Relaxed structures: ScBi2FeO6

One point defect at a time was put into ScBi2FeO6: O vacancy (site 1 of 2); O vacancy (site 2 of 2); Fe-on-Bi antisite (site 2 of 2). The perfect cell has 30 atoms. Its lattice was held, and the atoms relaxed.

A neutral Fe-on-Bi antisite (site 2 of 2) in ScBi2FeO6 (R3), 30-atom cell, spin-polarized, not the ground state, relaxed in PBEsol:
30
Lattice="-5.6408 0 0 2.8204 -4.8851 0 0 0 14.0695" pbc="T T T"
O -3.801 -3.074 0.684
O -1.078 -1.755 0.684
O -3.582 -0.056 0.684
Fe 0 -3.257 1.465
Bi -2.82 -1.628 2.344
O 1.01 -4.452 3.009
O -1.54 -3.534 3.009
O 0.53 -1.784 3.009
Sc 0 0 3.86
Bi 0 -3.257 4.645
O -3.235 -3.326 5.358
O -1.143 -1.138 5.358
O -4.084 -0.42 5.358
Fe -2.82 -1.628 6.231
Bi 0 0 7.007
O -1.746 -2.781 7.711
O -4.356 -1.983 7.711
O -2.359 -0.121 7.711
Sc 0 -3.257 8.652
Bi -2.82 -1.628 9.351
O -1.131 -4.415 10.125
O 1.569 -3.657 10.125
O -0.438 -1.698 10.125
Fe 0 0 10.96
Bi 0 -3.257 11.809
O -2.323 -3.408 12.485
O -4.61 -1.17 12.485
O -1.528 -0.308 12.485
Sc -2.82 -1.628 13.395
Fe 0 0 13.747
